Relaxed structures: HfNbC2

One point defect at a time was put into HfNbC2: Hf-on-Nb antisite; Hf vacancy; B interstitial. The perfect cell has 32 atoms. Its lattice was held, and the atoms relaxed.

A neutral Hf-on-Nb antisite in HfNbC2 (P4/mmm), 32-atom cell, relaxed in r2SCAN (VASP):
{"group": "I4/mmm", "cell": {"a": 9.121, "c": 9.073}, "sites": [["C", "4d", 0, 0.5, 0.25], ["C", "4e", 0, 0, 0.2524], ["C", "8f", 0.25, 0.25, 0.25], ["C", "8i", 0, 0.2521, 0], ["C", "8j", 0, 0.2502, 0.5], ["Hf", "2a", 0, 0, 0], ["Hf", "16n", 0, 0.2503, 0.2503], ["Nb", "2b", 0, 0, 0.5], ["Nb", "4c", 0, 0.5, 0], ["Nb", "8h", 0.2493, 0.2493, 0.5]]}

A neutral Hf-on-Nb antisite in HfNbC2 (P4/mmm), 32-atom cell, relaxed in PBEsol (GPAW):
{"group": "I4/mmm", "cell": {"a": 9.065, "c": 9.022}, "sites": [["C", "4d", 0, 0.5, 0.25], ["C", "4e", 0, 0, 0.2532], ["C", "8f", 0.25, 0.25, 0.25], ["C", "8i", 0, 0.2528, 0], ["C", "8j", 0, 0.2502, 0.5], ["Hf", "2a", 0, 0, 0], ["Hf", "16n", 0, 0.2504, 0.2504], ["Nb", "2b", 0, 0, 0.5], ["Nb", "4c", 0, 0.5, 0], ["Nb", "8h", 0.2494, 0.2494, 0.5]]}

A neutral Hf vacancy in HfNbC2 (P4/mmm), 32-atom cell, relaxed in r2SCAN (VASP):
{"group": "I4/mmm", "cell": {"a": 9.121, "c": 9.073}, "sites": [["C", "4d", 0, 0.5, 0.25], ["C", "4e", 0, 0, 0.2528], ["C", "8f", 0.25, 0.25, 0.25], ["C", "8i", 0, 0.2568, 0], ["C", "8j", 0, 0.2489, 0.5], ["Hf", "2b", 0, 0, 0.5], ["Hf", "4c", 0, 0.5, 0], ["Hf", "8h", 0.2469, 0.2469, 0], ["Nb", "16n", 0, 0.2459, 0.2461]]}

A neutral Hf vacancy in HfNbC2 (P4/mmm), 32-atom cell, relaxed in PBEsol (GPAW):
{"group": "I4/mmm", "cell": {"a": 9.065, "c": 9.022}, "sites": [["C", "4d", 0, 0.5, 0.25], ["C", "4e", 0, 0, 0.2508], ["C", "8f", 0.25, 0.25, 0.25], ["C", "8i", 0, 0.2549, 0], ["C", "8j", 0, 0.2489, 0.5], ["Hf", "2b", 0, 0, 0.5], ["Hf", "4c", 0, 0.5, 0], ["Hf", "8h", 0.2471, 0.2471, 0], ["Nb", "16n", 0, 0.2463, 0.2467]]}

A neutral B interstitial in HfNbC2 (P4/mmm), 32-atom cell, relaxed in r2SCAN (VASP):
33
Lattice="6.4494 0 4.5366 0 6.4494 4.5366 -6.4494 0 4.5366" pbc="T T T"
Nb 1.197 1.579 2.508
C -1.569 1.579 4.486
Hf 0.047 6.417 4.55
C 1.58 1.579 4.59
Hf -0.027 3.235 4.572
C -4.701 1.579 4.742
B -3.502 1.579 5.941
C -3.281 0.171 6.726
Nb 1.665 1.579 6.734
C -3.281 2.986 6.726
Nb -1.391 1.579 6.835
Nb 4.737 1.579 6.783
C 0.06 3.196 6.83
C 3.229 3.232 6.751
C 6.379 3.242 6.825
Nb -1.549 4.822 6.772
Nb 1.626 4.771 6.779
C -3.22 6.375 6.751
C -0.07 6.364 6.825
C -1.567 1.579 9.047
Hf -3.215 3.172 9.019
Hf 3.282 3.281 8.974
C -4.808 4.796 9.045
C -1.597 4.752 9.038
C 1.642 4.811 9.045
C 4.853 4.854 9.038
Hf -3.168 6.326 8.974
Hf 3.235 6.434 9.019
Hf 0.047 3.19 9.087
Hf -0.027 6.372 9.109
Nb -1.549 4.785 11.308
Nb 1.626 4.836 11.316
C 0.06 6.411 11.367

A neutral B interstitial in HfNbC2 (P4/mmm), 32-atom cell, relaxed in PBEsol (GPAW):
33
Lattice="6.41 0 4.5108 0 6.41 4.5108 -6.41 0 4.5108" pbc="T T T"
Nb 1.206 1.569 2.489
C -1.575 1.569 4.476
Hf -0.028 3.213 4.548
Hf 0.049 6.379 4.527
C 1.567 1.569 4.566
C -4.67 1.569 4.711
B -3.45 1.569 5.885
C -3.259 0.169 6.685
Nb 1.657 1.569 6.711
Nb 4.72 1.569 6.743
C -3.259 2.969 6.685
C 3.209 3.212 6.709
Nb -1.55 4.784 6.732
Nb 1.608 4.754 6.741
Nb -1.376 1.569 6.807
C 0.061 3.179 6.793
C 6.339 3.219 6.789
C -0.071 6.329 6.789
Hf 3.259 3.272 8.911
Hf -3.151 6.276 8.911
C -1.557 1.569 9.001
Hf -3.198 3.148 8.97
Hf 0.049 3.169 9.038
C -1.587 4.719 8.987
C -4.783 4.762 8.993
C 1.627 4.786 8.993
C 4.823 4.829 8.987
Hf 3.212 6.4 8.97
Hf -0.028 6.335 9.058
Nb -1.55 4.764 11.242
C 3.209 6.336 11.219
Nb 1.608 4.794 11.251
C 0.061 6.369 11.303
